Relaxed structures: Cr2PdTe6

Hydrostatic pressure was applied to Cr2PdTe6. The atoms and the lattice relaxed at each pressure.

Cr2PdTe6 (P-31m), spin-polarized, relaxed in PBEsol (VASP):
{"group": "P-31m", "cell": {"a": 6.669, "c": 5.673}, "sites": [["Cr", "2c", "1/3", "2/3", 0], ["Pd", "1a", 0, 0, 0], ["Te", "6k", 0, 0.34, 0.2609]]}

Cr2PdTe6 (P-31m), spin-polarized, relaxed in OFR2 (VASP):
{"group": "P-31m", "cell": {"a": 6.716, "c": 5.781}, "sites": [["Cr", "2c", "1/3", "2/3", 0], ["Pd", "1a", 0, 0, 0], ["Te", "6k", 0, 0.3373, 0.2551]]}

Cr2PdTe6 (P-31m), at 2 GPa, spin-polarized, relaxed in PBEsol (VASP):
{"group": "P-31m", "cell": {"a": 6.606, "c": 5.572}, "sites": [["Cr", "2c", "1/3", "2/3", 0], ["Pd", "1a", 0, 0, 0], ["Te", "6k", 0, 0.3413, 0.2664]]}

Cr2PdTe6 (P-31m), at 2 GPa, spin-polarized, relaxed in OFR2 (VASP):
{"group": "P-31m", "cell": {"a": 6.657, "c": 5.629}, "sites": [["Cr", "2c", "1/3", "2/3", 0], ["Pd", "1a", 0, 0, 0], ["Te", "6k", 0, 0.3391, 0.2623]]}

Cr2PdTe6 (P-31m), at 4 GPa, spin-polarized, relaxed in PBEsol (VASP):
{"group": "P-31m", "cell": {"a": 6.549, "c": 5.506}, "sites": [["Cr", "2c", "1/3", "2/3", 0], ["Pd", "1a", 0, 0, 0], ["Te", "6k", 0, 0.3421, 0.2702]]}

Cr2PdTe6 (P-31m), at 4 GPa, spin-polarized, relaxed in OFR2 (VASP):
{"group": "P-31m", "cell": {"a": 6.605, "c": 5.534}, "sites": [["Cr", "2c", "1/3", "2/3", 0], ["Pd", "1a", 0, 0, 0], ["Te", "6k", 0, 0.3404, 0.2671]]}

Cr2PdTe6 (P-31m), at 8 GPa, spin-polarized, relaxed in PBEsol (VASP):
{"group": "P-31m", "cell": {"a": 6.448, "c": 5.423}, "sites": [["Cr", "2c", "1/3", "2/3", 0], ["Pd", "1a", 0, 0, 0], ["Te", "6k", 0, 0.3429, 0.2753]]}

Cr2PdTe6 (P-31m), at 8 GPa, spin-polarized, relaxed in OFR2 (VASP):
{"group": "P-31m", "cell": {"a": 6.511, "c": 5.42}, "sites": [["Cr", "2c", "1/3", "2/3", 0], ["Pd", "1a", 0, 0, 0], ["Te", "6k", 0, 0.3417, 0.2732]]}
